Relaxed structures: LaYAl2O6

In LaYAl2O6, every La atom was replaced by Sc, Ti or Lu. Each began in the structure of LaYAl2O6, and the atoms and the lattice relaxed within its symmetry.

ScYAl2O6 (R32), unstable to distortion according to a learned potential, relaxed in PBEsol (VASP):
{"group": "R32", "cell": {"a": 5.192, "c": 12.527}, "sites": [["Al", "6c", 0, 0, 0.2492], ["O", "9d", 0, 0.3987, 0], ["O", "9e", 0, 0.5796, 0.5], ["Sc", "3a", 0, 0, 0], ["Y", "3b", 0, 0, 0.5]]}

LuYAl2O6 (R32), relaxed in PBEsol (VASP):
{"group": "R32", "cell": {"a": 5.244, "c": 12.552}, "sites": [["Al", "6c", 0, 0, 0.25], ["Lu", "3a", 0, 0, 0], ["O", "9d", 0, 0.4174, 0], ["O", "9e", 0, 0.5769, 0.5], ["Y", "3b", 0, 0, 0.5]]}
